Relaxed structures: Sc8C3Se4O

In Sc8C3Se4O, one Se atom in 8 (site 1 of 2) was replaced by S or Br. All runs used one cell of 32 atoms, in which the atoms and the lattice relaxed.

Sc8C3Se4O (R-3m), relaxed in r2SCAN+SOC:
{"group": "R-3m", "cell": {"a": 6.98, "c": 18.243}, "sites": [["C", "9d", 0, 0.5, 0.5], ["O", "3b", 0, 0, 0.5], ["Sc", "6c", 0, 0, 0.2337], ["Sc", "18h", 0.0084, 0.5042, 0.7675], ["Se", "3a", 0, 0, 0], ["Se", "9e", 0, 0.5, 0]]}

Sc8C3Se4O (R-3m), relaxed in HISS:
{"group": "R-3m", "cell": {"a": 6.95, "c": 18.19}, "sites": [["C", "9d", 0, 0.5, 0.5], ["O", "3b", 0, 0, 0.5], ["Sc", "6c", 0, 0, 0.2333], ["Sc", "18h", 0.0094, 0.5047, 0.7676], ["Se", "3a", 0, 0, 0], ["Se", "9e", 0, 0.5, 0]]}

Sc8C3Se4O (R-3m), relaxed in HSE06:
{"group": "R-3m", "cell": {"a": 6.956, "c": 18.232}, "sites": [["C", "9d", 0, 0.5, 0.5], ["O", "3b", 0, 0, 0.5], ["Sc", "6c", 0, 0, 0.2334], ["Sc", "18h", 0.0089, 0.5044, 0.7676], ["Se", "3a", 0, 0, 0], ["Se", "9e", 0, 0.5, 0]]}

S substituting for Se (site 1 of 2) in Sc8C3Se4O (R-3m), 1 in 8, relaxed in r2SCAN:
{"group": "R-3m", "cell": {"a": 6.971, "c": 36.29}, "sites": [["C", "18h", 0.0005, 0.5002, 0.7496], ["O", "6c", 0, 0, 0.2499], ["S", "3a", 0, 0, 0], ["Sc", "6c", 0, 0, 0.1166], ["Sc", "6c", 0, 0, 0.3829], ["Sc", "18h", 0.0065, 0.5033, 0.1157], ["Sc", "18h", 0.0139, 0.5069, 0.6174], ["Se", "3b", 0, 0, 0.5], ["Se", "9d", 0, 0.5, 0.5], ["Se", "9e", 0, 0.5, 0]]}

S substituting for Se (site 1 of 2) in Sc8C3Se4O (R-3m), 1 in 8, relaxed in PBEsol:
{"group": "R-3m", "cell": {"a": 6.892, "c": 36.003}, "sites": [["C", "18h", 0.0005, 0.5003, 0.7496], ["O", "6c", 0, 0, 0.25], ["S", "3a", 0, 0, 0], ["Sc", "6c", 0, 0, 0.1166], ["Sc", "6c", 0, 0, 0.3828], ["Sc", "18h", 0.0055, 0.5028, 0.1158], ["Sc", "18h", 0.0128, 0.5064, 0.6175], ["Se", "3b", 0, 0, 0.5], ["Se", "9d", 0, 0.5, 0.5], ["Se", "9e", 0, 0.5, 0]]}

S substituting for Se (site 1 of 2) in Sc8C3Se4O (R-3m), 1 in 8, relaxed in r2SCAN+SOC:
{"group": "R-3m", "cell": {"a": 6.971, "c": 36.29}, "sites": [["C", "18h", 0.0005, 0.5002, 0.7496], ["O", "6c", 0, 0, 0.2499], ["S", "3a", 0, 0, 0], ["Sc", "6c", 0, 0, 0.1166], ["Sc", "6c", 0, 0, 0.3829], ["Sc", "18h", 0.0065, 0.5033, 0.1157], ["Sc", "18h", 0.0139, 0.5069, 0.6174], ["Se", "3b", 0, 0, 0.5], ["Se", "9d", 0, 0.5, 0.5], ["Se", "9e", 0, 0.5, 0]]}

S substituting for Se (site 1 of 2) in Sc8C3Se4O (R-3m), 1 in 8, relaxed in HISS:
{"group": "R-3m", "cell": {"a": 6.941, "c": 36.184}, "sites": [["C", "18h", 0.0004, 0.5002, 0.7496], ["O", "6c", 0, 0, 0.2498], ["S", "3a", 0, 0, 0], ["Sc", "6c", 0, 0, 0.1164], ["Sc", "6c", 0, 0, 0.3831], ["Sc", "18h", 0.0075, 0.5037, 0.1157], ["Sc", "18h", 0.015, 0.5075, 0.6174], ["Se", "3b", 0, 0, 0.5], ["Se", "9d", 0, 0.5, 0.5], ["Se", "9e", 0, 0.5, 0]]}

S substituting for Se (site 1 of 2) in Sc8C3Se4O (R-3m), 1 in 8, relaxed in HSE06:
{"group": "R-3m", "cell": {"a": 6.947, "c": 36.262}, "sites": [["C", "18h", 0.0005, 0.5002, 0.7496], ["O", "6c", 0, 0, 0.2498], ["S", "3a", 0, 0, 0], ["Sc", "6c", 0, 0, 0.1164], ["Sc", "6c", 0, 0, 0.383], ["Sc", "18h", 0.007, 0.5035, 0.1157], ["Sc", "18h", 0.0145, 0.5073, 0.6174], ["Se", "3b", 0, 0, 0.5], ["Se", "9d", 0, 0.5, 0.5], ["Se", "9e", 0, 0.5, 0]]}

Br substituting for Se (site 1 of 2) in Sc8C3Se4O (R-3m), 1 in 8, relaxed in r2SCAN:
{"group": "R-3m", "cell": {"a": 6.966, "c": 36.753}, "sites": [["Br", "3a", 0, 0, 0], ["C", "18h", 0.0013, 0.5007, 0.7499], ["O", "6c", 0, 0, 0.2503], ["Sc", "6c", 0, 0, 0.1169], ["Sc", "6c", 0, 0, 0.3837], ["Sc", "18h", 0.0002, 0.5001, 0.3856], ["Sc", "18h", 0.0106, 0.5053, 0.1168], ["Se", "3b", 0, 0, 0.5], ["Se", "9d", 0, 0.5, 0.5], ["Se", "9e", 0, 0.5, 0]]}

Br substituting for Se (site 1 of 2) in Sc8C3Se4O (R-3m), 1 in 8, relaxed in PBEsol:
{"group": "R-3m", "cell": {"a": 6.885, "c": 36.461}, "sites": [["Br", "3a", 0, 0, 0], ["C", "18h", 0.0011, 0.5006, 0.7499], ["O", "6c", 0, 0, 0.2501], ["Sc", "6c", 0, 0, 0.1169], ["Sc", "6c", 0, 0, 0.3836], ["Sc", "18h", 0.0008, 0.5004, 0.3855], ["Sc", "18h", 0.009, 0.5045, 0.1168], ["Se", "3b", 0, 0, 0.5], ["Se", "9d", 0, 0.5, 0.5], ["Se", "9e", 0, 0.5, 0]]}

Br substituting for Se (site 1 of 2) in Sc8C3Se4O (R-3m), 1 in 8, relaxed in r2SCAN+SOC:
{"group": "R-3m", "cell": {"a": 6.966, "c": 36.752}, "sites": [["Br", "3a", 0, 0, 0], ["C", "18h", 0.0013, 0.5006, 0.75], ["O", "6c", 0, 0, 0.2503], ["Sc", "6c", 0, 0, 0.1169], ["Sc", "6c", 0, 0, 0.3837], ["Sc", "18h", 0.0002, 0.5001, 0.3856], ["Sc", "18h", 0.0106, 0.5053, 0.1168], ["Se", "3b", 0, 0, 0.5], ["Se", "9d", 0, 0.5, 0.5], ["Se", "9e", 0, 0.5, 0]]}

Br substituting for Se (site 1 of 2) in Sc8C3Se4O (R-3m), 1 in 8, relaxed in HISS:
{"group": "R-3m", "cell": {"a": 6.936, "c": 36.642}, "sites": [["Br", "3a", 0, 0, 0], ["C", "18h", 0.0015, 0.5008, 0.7499], ["O", "6c", 0, 0, 0.2503], ["Sc", "6c", 0, 0, 0.1167], ["Sc", "6c", 0, 0, 0.3839], ["Sc", "18h", 0.0009, 0.5005, 0.6143], ["Sc", "18h", 0.0118, 0.5059, 0.1168], ["Se", "3b", 0, 0, 0.5], ["Se", "9d", 0, 0.5, 0.5], ["Se", "9e", 0, 0.5, 0]]}

Br substituting for Se (site 1 of 2) in Sc8C3Se4O (R-3m), 1 in 8, relaxed in HSE06:
{"group": "R-3m", "cell": {"a": 6.941, "c": 36.734}, "sites": [["Br", "3a", 0, 0, 0], ["C", "18h", 0.0014, 0.5007, 0.75], ["O", "6c", 0, 0, 0.2503], ["Sc", "6c", 0, 0, 0.1168], ["Sc", "6c", 0, 0, 0.3839], ["Sc", "18h", 0.0003, 0.5002, 0.6143], ["Sc", "18h", 0.0111, 0.5056, 0.1168], ["Se", "3b", 0, 0, 0.5], ["Se", "9d", 0, 0.5, 0.5], ["Se", "9e", 0, 0.5, 0]]}
